Relaxed structures: SrAl2HfO6

Hydrostatic pressure was applied to SrAl2HfO6. The atoms and the lattice relaxed at each pressure.

SrAl2HfO6 (R32), unstable to distortion according to a learned potential, relaxed in r2SCAN (VASP):
{"group": "R32", "cell": {"a": 5.25, "c": 12.763}, "sites": [["Al", "6c", 0, 0, 0.2531], ["Hf", "3b", 0, 0, 0.5], ["O", "9d", 0, 0.4498, 0], ["O", "9e", 0, 0.6106, 0.5], ["Sr", "3a", 0, 0, 0]]}

SrAl2HfO6 (R32), at 4 GPa, relaxed in r2SCAN (VASP):
{"group": "R32", "cell": {"a": 5.221, "c": 12.655}, "sites": [["Al", "6c", 0, 0, 0.2526], ["Hf", "3b", 0, 0, 0.5], ["O", "9d", 0, 0.4502, 0], ["O", "9e", 0, 0.6088, 0.5], ["Sr", "3a", 0, 0, 0]]}

SrAl2HfO6 (R32), at 4 GPa, relaxed in PBEsol (Quantum ESPRESSO):
{"group": "R32", "cell": {"a": 5.226, "c": 12.618}, "sites": [["Al", "6c", 0, 0, 0.2522], ["Hf", "3b", 0, 0, 0.5], ["O", "9d", 0, 0.4475, 0], ["O", "9e", 0, 0.6081, 0.5], ["Sr", "3a", 0, 0, 0]]}

SrAl2HfO6 (R32), at 8 GPa, relaxed in r2SCAN (VASP):
{"group": "R32", "cell": {"a": 5.194, "c": 12.557}, "sites": [["Al", "6c", 0, 0, 0.2522], ["Hf", "3b", 0, 0, 0.5], ["O", "9d", 0, 0.4504, 0], ["O", "9e", 0, 0.6072, 0.5], ["Sr", "3a", 0, 0, 0]]}

SrAl2HfO6 (R32), at 8 GPa, relaxed in PBEsol (Quantum ESPRESSO):
{"group": "R32", "cell": {"a": 5.198, "c": 12.517}, "sites": [["Al", "6c", 0, 0, 0.2518], ["Hf", "3b", 0, 0, 0.5], ["O", "9d", 0, 0.4478, 0], ["O", "9e", 0, 0.6066, 0.5], ["Sr", "3a", 0, 0, 0]]}

SrAl2HfO6 (R32), at 16 GPa, relaxed in r2SCAN (VASP):
{"group": "R32", "cell": {"a": 5.145, "c": 12.388}, "sites": [["Al", "6c", 0, 0, 0.2516], ["Hf", "3b", 0, 0, 0.5], ["O", "9d", 0, 0.451, 0], ["O", "9e", 0, 0.6046, 0.5], ["Sr", "3a", 0, 0, 0]]}

SrAl2HfO6 (R32), at 16 GPa, relaxed in PBEsol (Quantum ESPRESSO):
{"group": "R32", "cell": {"a": 5.148, "c": 12.342}, "sites": [["Al", "6c", 0, 0, 0.2512], ["Hf", "3b", 0, 0, 0.5], ["O", "9d", 0, 0.4484, 0], ["O", "9e", 0, 0.6039, 0.5], ["Sr", "3a", 0, 0, 0]]}
